Relaxed structures: Ba6Se4S

Biaxial strain was applied to Ba6Se4S in the (100) plane. Positive strain is tensile. Indices refer to the conventional cell of the ordered crystal (C2/m). The atoms and the rest of the lattice relaxed, so that the only stress is the imposed one.

Ba6Se4S (C2/m), relaxed in vdW-DF3-opt1 (Quantum ESPRESSO):
{"group": "C2/m", "cell": {"a": 7.995, "b": 13.763, "c": 7.989, "beta": 109.73}, "sites": [["Ba", "4i", 0.2416, 0, 0.7578], ["Ba", "8j", 0.2464, 0.1643, 0.2477], ["S", "2a", 0, 0, 0], ["Se", "4g", 0, 0.3316, 0], ["Se", "4h", 0, 0.168, 0.5]]}

Ba6Se4S (C2/m), -2% biaxial strain in the (100) plane, relaxed in r2SCAN (VASP):
{"group": "C2/m", "cell": {"a": 8.202, "b": 13.691, "c": 7.936, "beta": 109.08}, "sites": [["Ba", "4i", 0.2439, 0, 0.7559], ["Ba", "8j", 0.2474, 0.1634, 0.2489], ["S", "2a", 0, 0, 0], ["Se", "4g", 0, 0.3319, 0], ["Se", "4h", 0, 0.168, 0.5]]}

Ba6Se4S (C2/m), -2% biaxial strain in the (100) plane, relaxed in PBEsol (GPAW):
{"group": "C2/m", "cell": {"a": 8.105, "b": 13.479, "c": 7.828, "beta": 109.02}, "sites": [["Ba", "4i", 0.24, 0, 0.7584], ["Ba", "8j", 0.2444, 0.165, 0.2467], ["S", "2a", 0, 0, 0], ["Se", "4g", 0, 0.3324, 0], ["Se", "4h", 0, 0.1687, 0.5]]}

Ba6Se4S (C2/m), -1% biaxial strain in the (100) plane, relaxed in r2SCAN (VASP):
{"group": "C2/m", "cell": {"a": 8.151, "b": 13.831, "c": 8.017, "beta": 109.39}, "sites": [["Ba", "4i", 0.2435, 0, 0.7563], ["Ba", "8j", 0.2473, 0.1637, 0.2486], ["S", "2a", 0, 0, 0], ["Se", "4g", 0, 0.332, 0], ["Se", "4h", 0, 0.1677, 0.5]]}

Ba6Se4S (C2/m), -1% biaxial strain in the (100) plane, relaxed in PBEsol (GPAW):
{"group": "C2/m", "cell": {"a": 8.048, "b": 13.616, "c": 7.908, "beta": 109.36}, "sites": [["Ba", "4i", 0.2397, 0, 0.759], ["Ba", "8j", 0.2445, 0.1654, 0.2465], ["S", "2a", 0, 0, 0], ["Se", "4g", 0, 0.3323, 0], ["Se", "4h", 0, 0.1683, 0.5]]}

Ba6Se4S (C2/m), +1% biaxial strain in the (100) plane, relaxed in r2SCAN (VASP):
{"group": "C2/m", "cell": {"a": 8.048, "b": 14.11, "c": 8.179, "beta": 110.04}, "sites": [["Ba", "4i", 0.2425, 0, 0.7573], ["Ba", "8j", 0.247, 0.1645, 0.2481], ["S", "2a", 0, 0, 0], ["Se", "4g", 0, 0.3321, 0], ["Se", "4h", 0, 0.1672, 0.5]]}

Ba6Se4S (C2/m), +1% biaxial strain in the (100) plane, relaxed in PBEsol (GPAW):
{"group": "C2/m", "cell": {"a": 7.935, "b": 13.892, "c": 8.068, "beta": 110.06}, "sites": [["Ba", "4i", 0.2389, 0, 0.7602], ["Ba", "8j", 0.2445, 0.1662, 0.2462], ["S", "2a", 0, 0, 0], ["Se", "4g", 0, 0.3322, 0], ["Se", "4h", 0, 0.1676, 0.5]]}

Ba6Se4S (C2/m), +2% biaxial strain in the (100) plane, relaxed in r2SCAN (VASP):
{"group": "C2/m", "cell": {"a": 7.996, "b": 14.25, "c": 8.26, "beta": 110.37}, "sites": [["Ba", "4i", 0.2418, 0, 0.7579], ["Ba", "8j", 0.2468, 0.1649, 0.2479], ["S", "2a", 0, 0, 0], ["Se", "4g", 0, 0.3322, 0], ["Se", "4h", 0, 0.167, 0.5]]}

Ba6Se4S (C2/m), +2% biaxial strain in the (100) plane, relaxed in PBEsol (GPAW):
{"group": "C2/m", "cell": {"a": 7.878, "b": 14.029, "c": 8.147, "beta": 110.41}, "sites": [["Ba", "4i", 0.2384, 0, 0.7609], ["Ba", "8j", 0.2446, 0.1667, 0.246], ["S", "2a", 0, 0, 0], ["Se", "4g", 0, 0.3322, 0], ["Se", "4h", 0, 0.1671, 0.5]]}

Ba6Se4S (C2/m), +2% biaxial strain in the (100) plane, relaxed in vdW-DF3-opt1 (Quantum ESPRESSO):
{"group": "C2/m", "cell": {"a": 7.875, "b": 14.039, "c": 8.149, "beta": 110.43}, "sites": [["Ba", "4i", 0.2408, 0, 0.759], ["Ba", "8j", 0.2465, 0.165, 0.2473], ["S", "2a", 0, 0, 0], ["Se", "4g", 0, 0.3316, 0], ["Se", "4h", 0, 0.1673, 0.5]]}

Ba6Se4S (C2/m), +2% biaxial strain in the (100) plane, other dimensions held, relaxed in r2SCAN (VASP):
{"group": "C2/m", "cell": {"a": 8.118, "b": 14.25, "c": 8.26, "beta": 110.07}, "sites": [["Ba", "4i", 0.2412, 0, 0.7585], ["Ba", "8j", 0.2461, 0.1654, 0.2476], ["S", "2a", 0, 0, 0], ["Se", "4g", 0, 0.3323, 0], ["Se", "4h", 0, 0.1671, 0.5]]}

Ba6Se4S (C2/m), +2% biaxial strain in the (100) plane, other dimensions held, relaxed in PBEsol (GPAW):
{"group": "C2/m", "cell": {"a": 8.01, "b": 14.029, "c": 8.147, "beta": 110.07}, "sites": [["Ba", "4i", 0.2376, 0, 0.7613], ["Ba", "8j", 0.2437, 0.1672, 0.2457], ["S", "2a", 0, 0, 0], ["Se", "4g", 0, 0.3325, 0], ["Se", "4h", 0, 0.1674, 0.5]]}
